Orthorhombic NaBa2Mn3O6 from first principles

The starting structure is that of NaBa2Cu3O6 (Fmmm), with Cu replaced by Mn.

Method
VASP relaxed the atoms and the lattice in PBE+U, with PBE PAW potentials (O, Na_pv, Mn_pv, Ba_sv_GW), a 520 eV cutoff, Gaussian smearing of 0.05 eV, U = 3.9 eV on Mn d and 4×4×4 k-points along the computed cell's own vectors. r2SCAN was run once at that geometry, with no U, from the same starting spins. The spins are collinear and spin–orbit coupling is left out, so no moment has an orbital part. An atom's moment is the part within a sphere round it, so the atoms' moments needn't add up to the cell's. In a test, such moments on V to Ni lay typically 0.2 to 0.4 μB from measured ordered moments. In a test, a search of spin orders like the one below ended with antiparallel spins for three in four known antiferromagnets, and with parallel ones for seven in eight ferromagnets.

Computing times, on virtual CPUs of a shared server
Method | k-points | Work | Runs | Total CPU time
PBE+U (VASP) | 4×4×4 | 1 cell of 24 atoms, relaxed | 6 | 8.1 h
r2SCAN (VASP) | 4×4×4 | 1 cell of 24 atoms, fixed geometry | 1 | 2 h
A total includes any relaxation, mostly from another method's geometry, and further runs for band edges, spin states, other properties or references, whose cells and meshes can differ.

In a metal, r2SCAN tends to overstate moments. The PBE+U formation energy is against the pure elements, each relaxed by the same method but with no U on Mn. It includes the fitted corrections of Wang et al. (2021) that the Materials Project uses: −0.687 eV for each O and −1.668 eV for each Mn. In a test on known compounds, such values lay typically 0.05 eV per atom from measured enthalpies, and over 0.18 in one case of ten. It doesn't show whether the crystal is stable against other compounds.

Results
Property | Method and value
Net spin moment of the 24-atom cell | PBE+U gives 20.00 μB, r2SCAN gives 20.00 μB
Formation energy | PBE+U gives −2.193 eV/atom
Volume | PBE+U gives 15.29 Å³ per atom

In PBE+U the state given has parallel spins, and no gap or one of under 0.1 eV. Its spins started with sizes of 5 μB on Mn. The crystal was first relaxed from a start with parallel spins, and two other patterns of signs were then tried at that geometry. The first state is the one given. The nearest other had antiparallel spins that don't cancel, with a net moment of 14.00 μB for this cell, and lay 33 meV per atom of Mn above it. An order that wasn't tried may lie lower. The relaxation kept the symmetry of the atoms and their starting spins. Any distortions of under 0.02 Å were then averaged out.

Structure
The crystal is orthorhombic, Fmmm (No. 69), with a = 8.532 Å, b = 11.568 Å, c = 14.876 Å. These and the sites are of the conventional cell, and the computed one has 24 atoms.

Element | Site | Position | Spin moment in PBE+U (μB) | Spin moment in r2SCAN (μB)
O | 32p | 0.2941, 0.1124, 0.0956 | −0.02 | 0.03
O | 16m | 0, 0.1133, 0.1872 | −0.02 | 0.02
Na | 8i | 0, 0, 0.3303 | −0.01 | −0.01
Mn | 16n | 0.1554, 0, 0.1499 | 3.39 | 3.24
Mn | 8g | 0.3182, 0, 0 | 3.41 | 3.25
Ba | 8f | 1/4, 1/4, 1/4 | −0.01 | −0.01
Ba | 8h | 0, 0.2305, 0 | −0.01 | −0.01